Relaxed structures: Mg2SSe

The amount of I in Mg2SSe was varied, by putting it in place of one S atom in cells of 64, 40 and 16 atoms. In each cell the atoms and the lattice relaxed.

Mg2SSe (I-42d), relaxed in vdW-DF3-opt2 (Quantum ESPRESSO):
{"group": "I-42d", "cell": {"a": 5.813, "c": 11.597}, "sites": [["Mg", "8d", 0.2336, 0.75, 0.625], ["S", "4b", 0, 0, 0.5], ["Se", "4a", 0, 0, 0]]}

Mg2SSe (I-42d), relaxed in r2SCAN+D3(BJ)-ATM (our DFT code):
{"group": "I-42d", "cell": {"a": 5.782, "c": 11.539}, "sites": [["Mg", "8d", 0.2341, 0.75, 0.625], ["S", "4b", 0, 0, 0.5], ["Se", "4a", 0, 0, 0]]}

Mg2SSe (I-42d), relaxed in M06-SX (VASP):
{"group": "I-42d", "cell": {"a": 5.774, "c": 11.556}, "sites": [["Mg", "8d", 0.2341, 0.75, 0.625], ["S", "4b", 0, 0, 0.5], ["Se", "4a", 0, 0, 0]]}

I substituting for S in Mg2SSe (I-42d), 6.25% I, relaxed in r2SCAN (our DFT code):
{"group": "I-4", "cell": {"a": 11.66, "c": 23.306}, "sites": [["I", "2a", 0, 0, 0], ["Mg", "8g", 0.1147, 0.6251, 0.5626], ["Mg", "8g", 0.1148, 0.1232, 0.5628], ["Mg", "8g", 0.117, 0.6227, 0.0629], ["Mg", "8g", 0.1225, 0.3659, 0.6887], ["Mg", "8g", 0.1245, 0.8671, 0.1887], ["Mg", "8g", 0.125, 0.867, 0.6875], ["Mg", "8g", 0.1264, 0.3698, 0.189], ["Mg", "8g", 0.1375, 0.1454, 0.0727], ["S", "2b", 0, 0, 0.5], ["S", "4f", 0, 0.5, 0.0001], ["S", "8g", 0.0002, 0.2497, 0.6251], ["S", "8g", 0.0011, 0.7459, 0.127], ["S", "8g", 0.2497, 0.7501, 0.75], ["Se", "2c", 0, 0.5, 0.25], ["Se", "2d", 0, 0.5, 0.75], ["Se", "4e", 0, 0, 0.2503], ["Se", "8g", 0.0005, 0.7507, 0.3749], ["Se", "8g", 0.0018, 0.2535, 0.8732], ["Se", "8g", 0.2465, 0.2469, 0.4988]]}

I substituting for S in Mg2SSe (I-42d), 6.25% I, relaxed in PBEsol (our DFT code):
{"group": "I-4", "cell": {"a": 11.636, "c": 23.26}, "sites": [["I", "2a", 0, 0, 0], ["Mg", "8g", 0.1143, 0.625, 0.5626], ["Mg", "8g", 0.1147, 0.1234, 0.5627], ["Mg", "8g", 0.1166, 0.6227, 0.0629], ["Mg", "8g", 0.1226, 0.3658, 0.6887], ["Mg", "8g", 0.1244, 0.8669, 0.1888], ["Mg", "8g", 0.125, 0.8667, 0.6874], ["Mg", "8g", 0.1264, 0.3695, 0.189], ["Mg", "8g", 0.1375, 0.1454, 0.0728], ["S", "2b", 0, 0, 0.5], ["S", "4f", 0, 0.5, 0.0001], ["S", "8g", 0.0004, 0.2497, 0.6251], ["S", "8g", 0.0014, 0.7459, 0.1271], ["S", "8g", 0.2496, 0.7501, 0.75], ["Se", "2c", 0, 0.5, 0.25], ["Se", "2d", 0, 0.5, 0.75], ["Se", "4e", 0, 0, 0.2505], ["Se", "8g", 0.0006, 0.7507, 0.3749], ["Se", "8g", 0.0022, 0.2536, 0.8731], ["Se", "8g", 0.2465, 0.2469, 0.4986]]}

I substituting for S in Mg2SSe (I-42d), 6.25% I, relaxed in r2SCAN+D3(BJ)-ATM (our DFT code):
{"group": "I-4", "cell": {"a": 11.61, "c": 23.207}, "sites": [["I", "2a", 0, 0, 0], ["Mg", "8g", 0.1146, 0.6251, 0.5626], ["Mg", "8g", 0.1148, 0.1233, 0.5628], ["Mg", "8g", 0.117, 0.6227, 0.0629], ["Mg", "8g", 0.1226, 0.366, 0.6887], ["Mg", "8g", 0.1246, 0.867, 0.1887], ["Mg", "8g", 0.125, 0.867, 0.6875], ["Mg", "8g", 0.1264, 0.3697, 0.189], ["Mg", "8g", 0.1374, 0.1453, 0.0727], ["S", "2b", 0, 0, 0.5], ["S", "4f", 0, 0.5, 0.0001], ["S", "8g", 0.0003, 0.2497, 0.6252], ["S", "8g", 0.0013, 0.7459, 0.127], ["S", "8g", 0.2496, 0.7501, 0.75], ["Se", "2c", 0, 0.5, 0.25], ["Se", "2d", 0, 0.5, 0.75], ["Se", "4e", 0, 0, 0.2503], ["Se", "8g", 0.0006, 0.7507, 0.3749], ["Se", "8g", 0.0019, 0.2535, 0.8732], ["Se", "8g", 0.2465, 0.2469, 0.4987]]}

I substituting for S in Mg2SSe (I-42d), 6.25% I, relaxed in HSE06 (our DFT code):
{"group": "I-4", "cell": {"a": 11.681, "c": 23.34}, "sites": [["I", "2a", 0, 0, 0], ["Mg", "8g", 0.1147, 0.6254, 0.5628], ["Mg", "8g", 0.115, 0.1236, 0.563], ["Mg", "8g", 0.1172, 0.6229, 0.0631], ["Mg", "8g", 0.123, 0.3655, 0.6885], ["Mg", "8g", 0.1249, 0.8665, 0.1885], ["Mg", "8g", 0.1254, 0.8664, 0.6873], ["Mg", "8g", 0.1268, 0.3692, 0.1888], ["Mg", "8g", 0.1386, 0.1465, 0.0733], ["S", "2b", 0, 0, 0.5], ["S", "4f", 0, 0.5, 0.0001], ["S", "8g", 0.0003, 0.2496, 0.6251], ["S", "8g", 0.0012, 0.7458, 0.1271], ["S", "8g", 0.2497, 0.7501, 0.75], ["Se", "2c", 0, 0.5, 0.25], ["Se", "2d", 0, 0.5, 0.75], ["Se", "4e", 0, 0, 0.2503], ["Se", "8g", 0.0005, 0.7507, 0.3749], ["Se", "8g", 0.002, 0.2536, 0.8732], ["Se", "8g", 0.2464, 0.2468, 0.4987]]}

I substituting for S in Mg2SSe (I-42d), 10% I, relaxed in r2SCAN (our DFT code):
{"group": "I-4", "cell": {"a": 13.063, "c": 11.698}, "sites": [["I", "2b", 0, 0, 0.5], ["Mg", "8g", 0.0413, 0.6448, 0.8776], ["Mg", "8g", 0.0464, 0.1562, 0.1226], ["Mg", "8g", 0.059, 0.6519, 0.3732], ["Mg", "8g", 0.0605, 0.1677, 0.647], ["Mg", "8g", 0.2458, 0.2478, 0.8791], ["S", "2d", 0, 0.5, 0.75], ["S", "8g", 0.1008, 0.7967, 0.245], ["S", "8g", 0.1012, 0.2995, 0.0002], ["Se", "2a", 0, 0, 0], ["Se", "2c", 0, 0.5, 0.25], ["Se", "8g", 0.0973, 0.3031, 0.4984], ["Se", "8g", 0.1035, 0.7975, 0.7549]]}

I substituting for S in Mg2SSe (I-42d), 10% I, relaxed in PBEsol (our DFT code):
{"group": "I-4", "cell": {"a": 13.032, "c": 11.677}, "sites": [["I", "2b", 0, 0, 0.5], ["Mg", "8g", 0.0414, 0.6445, 0.8777], ["Mg", "8g", 0.0462, 0.1563, 0.1225], ["Mg", "8g", 0.0596, 0.6519, 0.3732], ["Mg", "8g", 0.0603, 0.1677, 0.6473], ["Mg", "8g", 0.2456, 0.2476, 0.8794], ["S", "2d", 0, 0.5, 0.75], ["S", "8g", 0.1007, 0.7966, 0.2449], ["S", "8g", 0.101, 0.2993, 0.0001], ["Se", "2a", 0, 0, 0], ["Se", "2c", 0, 0.5, 0.25], ["Se", "8g", 0.0969, 0.303, 0.4981], ["Se", "8g", 0.1041, 0.7973, 0.7552]]}

I substituting for S in Mg2SSe (I-42d), 10% I, relaxed in vdW-DF3-opt2 (Quantum ESPRESSO):
{"group": "I-4", "cell": {"a": 13.075, "c": 11.705}, "sites": [["I", "2b", 0, 0, 0.5], ["Mg", "8g", 0.0412, 0.6446, 0.8777], ["Mg", "8g", 0.0462, 0.1564, 0.1226], ["Mg", "8g", 0.0595, 0.652, 0.3732], ["Mg", "8g", 0.0604, 0.1676, 0.6471], ["Mg", "8g", 0.2457, 0.2477, 0.8793], ["S", "2d", 0, 0.5, 0.75], ["S", "8g", 0.1008, 0.7966, 0.2448], ["S", "8g", 0.1011, 0.2994, 0.0002], ["Se", "2a", 0, 0, 0], ["Se", "2c", 0, 0.5, 0.25], ["Se", "8g", 0.0971, 0.3031, 0.4981], ["Se", "8g", 0.1039, 0.7974, 0.7551]]}

I substituting for S in Mg2SSe (I-42d), 10% I, relaxed in r2SCAN+D3(BJ)-ATM (our DFT code):
{"group": "I-4", "cell": {"a": 13.007, "c": 11.647}, "sites": [["I", "2b", 0, 0, 0.5], ["Mg", "8g", 0.0414, 0.6447, 0.8777], ["Mg", "8g", 0.0465, 0.1562, 0.1225], ["Mg", "8g", 0.0592, 0.6519, 0.3732], ["Mg", "8g", 0.0603, 0.1676, 0.6469], ["Mg", "8g", 0.2458, 0.2477, 0.8791], ["S", "2d", 0, 0.5, 0.75], ["S", "8g", 0.1007, 0.7967, 0.245], ["S", "8g", 0.1012, 0.2994, 0.0001], ["Se", "2a", 0, 0, 0], ["Se", "2c", 0, 0.5, 0.25], ["Se", "8g", 0.0972, 0.303, 0.4982], ["Se", "8g", 0.1037, 0.7974, 0.755]]}

I substituting for S in Mg2SSe (I-42d), 10% I, relaxed in HSE06 (our DFT code):
{"group": "I-4", "cell": {"a": 13.082, "c": 11.739}, "sites": [["I", "2b", 0, 0, 0.5], ["Mg", "8g", 0.0409, 0.6452, 0.8761], ["Mg", "8g", 0.0466, 0.1567, 0.1233], ["Mg", "8g", 0.059, 0.6519, 0.3722], ["Mg", "8g", 0.0609, 0.1691, 0.6483], ["Mg", "8g", 0.2453, 0.2476, 0.8777], ["S", "2d", 0, 0.5, 0.75], ["S", "8g", 0.1004, 0.7968, 0.2451], ["S", "8g", 0.1014, 0.2997, 0.0002], ["Se", "2a", 0, 0, 0], ["Se", "2c", 0, 0.5, 0.25], ["Se", "8g", 0.0978, 0.3036, 0.4983], ["Se", "8g", 0.1037, 0.7979, 0.7548]]}

I substituting for S in Mg2SSe (I-42d), 25% I, spin-polarized, relaxed in r2SCAN (our DFT code):
16
Lattice="-2.9642 2.9607 5.8946 2.9642 -2.9607 5.8946 5.9106 5.9037 0" pbc="T T T"
S 2.951 5.908 2.962
I 2.96 -0.004 3.176
Mg 4.484 4.493 4.301
Mg 1.089 1.802 4.854
S 5.964 0.104 5.874
Se 8.716 2.906 5.869
Se 3.114 2.989 5.869
S 5.866 5.791 5.874
Mg 1.469 4.487 7.122
Mg 4.433 7.329 7.122
Mg 4.58 1.496 7.361
Mg 7.25 4.399 7.361
Se 2.96 -0.004 8.701
Se 2.951 5.908 8.711
Mg 4.382 4.362 10.196
Mg 1.866 1.15 10.749

I substituting for S in Mg2SSe (I-42d), 25% I, spin-polarized, relaxed in PBEsol (our DFT code):
16
Lattice="-2.9569 2.956 5.8799 2.9569 -2.956 5.8799 5.8985 5.8967 0" pbc="T T T"
S 2.945 5.901 2.962
I 2.953 -0.004 3.18
Mg 4.477 4.49 4.293
Mg 1.101 1.784 4.827
S 5.949 0.103 5.859
Se 8.695 2.906 5.854
Se 3.109 2.983 5.854
S 5.856 5.786 5.859
Mg 1.468 4.483 7.105
Mg 4.423 7.318 7.105
Mg 4.578 1.497 7.346
Mg 7.227 4.392 7.346
Se 2.953 -0.004 8.679
Se 2.945 5.901 8.689
Mg 4.37 4.355 10.173
Mg 1.848 1.164 10.707

I substituting for S in Mg2SSe (I-42d), 25% I, spin-polarized, relaxed in r2SCAN+D3(BJ)-ATM (our DFT code):
16
Lattice="-2.9499 2.9478 5.8644 2.9499 -2.9478 5.8644 5.8827 5.8786 0" pbc="T T T"
S 2.937 5.883 2.95
I 2.946 -0.004 3.169
Mg 4.467 4.473 4.277
Mg 1.089 1.792 4.827
S 5.933 0.105 5.843
Se 8.67 2.894 5.839
Se 3.104 2.976 5.839
S 5.841 5.766 5.843
Mg 1.456 4.462 7.085
Mg 4.418 7.303 7.085
Mg 4.56 1.49 7.326
Mg 7.214 4.38 7.326
Se 2.946 -0.004 8.656
Se 2.937 5.883 8.66
Mg 4.357 4.345 10.141
Mg 1.852 1.147 10.692

I substituting for S in Mg2SSe (I-42d), 25% I, spin-polarized, relaxed in HSE06 (our DFT code):
16
Lattice="-2.9662 2.9616 5.9012 2.9662 -2.9616 5.9012 5.9159 5.9068 0" pbc="T T T"
S 2.954 5.911 2.963
I 2.962 -0.004 3.176
Mg 4.486 4.499 4.307
Mg 1.089 1.8 4.858
S 5.972 0.103 5.881
Se 8.725 2.908 5.875
Se 3.115 2.99 5.875
S 5.869 5.795 5.881
Mg 1.473 4.493 7.132
Mg 4.435 7.329 7.132
Mg 4.586 1.496 7.368
Mg 7.254 4.402 7.368
Se 2.962 -0.004 8.711
Se 2.954 5.911 8.725
Mg 4.388 4.362 10.208
Mg 1.869 1.153 10.76

I substituting for S in Mg2SSe (I-42d), 25% I, spin-polarized, relaxed in M06-SX (VASP):
16
Lattice="-2.9498 2.9504 5.8789 2.9498 -2.9504 5.8789 5.8832 5.8845 0" pbc="T T T"
S 2.938 5.889 2.968
I 2.946 -0.004 3.128
Mg 4.46 4.48 4.309
Mg 1.1 1.774 4.813
S 5.932 0.095 5.863
Se 8.694 2.897 5.857
Se 3.08 2.98 5.857
S 5.842 5.782 5.863
Mg 1.493 4.509 7.103
Mg 4.382 7.268 7.103
Mg 4.563 1.503 7.34
Mg 7.212 4.373 7.34
Se 2.946 -0.004 8.681
Se 2.938 5.889 8.713
Mg 4.365 4.347 10.188
Mg 1.842 1.168 10.692
